Crystal record: Sr2Mg2ZnAg3Si4 (Cm)

This crystal was modelled from SrMgCu2Si2 (P-3m1) by replacing Cu by Ag, then replacing 25% of the Ag by Zn in an ordered pattern.

The geometry is from PBEsol (our DFT code, 420 eV cutoff) under symmetry constraints. Single-point runs followed with the hybrid HSE06 (our DFT code) and the hybrid HISS (our DFT code). Values from the machine-learned potential PET-MAD-S 1.6 follow a separate relaxation.

Computing times, on virtual CPUs of a shared AMD EPYC server
Method | k-points | One run
PBEsol (our DFT code) | 10×10×10 | 3.9 min on 2 CPUs
r2SCAN (VASP) | 10×10×10 | not given
HSE06 (our DFT code) | 10×10×10 | 3.7 min on 16 CPUs
HISS (our DFT code) | 10×10×10 | 3 min on 16 CPUs
PET-MAD-S 1.6 | n/a | under 1 s on 1 CPU
One run is the wall time to compute the 12-atom cell from scratch, at fixed geometry with those k-points, plus any analysis of its bands, orbitals and charges, which differs between methods.

HSE06 tends to make a metal's bands too wide and its moments too large, so a GGA is often nearer to measurement. HISS tends to make a metal's bands too wide and its moments too large, so a GGA is often nearer to measurement. HISS is a doubly range-separated hybrid on PBE, with exact exchange only at middle range. The density of states is a broadened average over interpolated bands, and can be 20% or more from the value at the Fermi level itself.

Property | Method and value
Formation energy (eV/atom) | PBEsol gives −0.265, PET-MAD-S 1.6 gives −0.253
Volume per atom (Å³) | PBEsol gives 19.94, PET-MAD-S 1.6 gives 20.73
Bulk modulus (GPa) | PET-MAD-S 1.6 gives 60
Density of states within 0.4 eV of E_F (states/eV per atom) | PBEsol gives 0.38, HSE06 gives 0.32, HISS gives 0.31

It has no band gap in PBEsol. It has none in HSE06 or HISS either.

At 0 K, PET-MAD-S 1.6 finds no imaginary vibration in a supercell of 24 atoms.

The crystal is monoclinic (Cm). Its primitive cell in POSCAR format:
Sr2Mg2ZnAg3Si4
1.0
-4.3228 0 0
0 7.5154 0.0146
2.1614 -3.7721 -7.3708
Mg Si Zn Ag Sr
2 4 1 3 2
Direct
0.7473 0.7529 0.4946
0.2493 0.2438 0.4987
0.6392 0.9739 0.2785
0.1357 0.4689 0.2715
0.3617 0.0317 0.7235
0.8588 0.5198 0.7177
0.8489 0.1833 0.6977
0.3341 0.6673 0.6682
0.1601 0.8269 0.3202
0.6652 0.3327 0.3304
0.9998 0.9966 0.9995
0.4998 0.5022 0.9996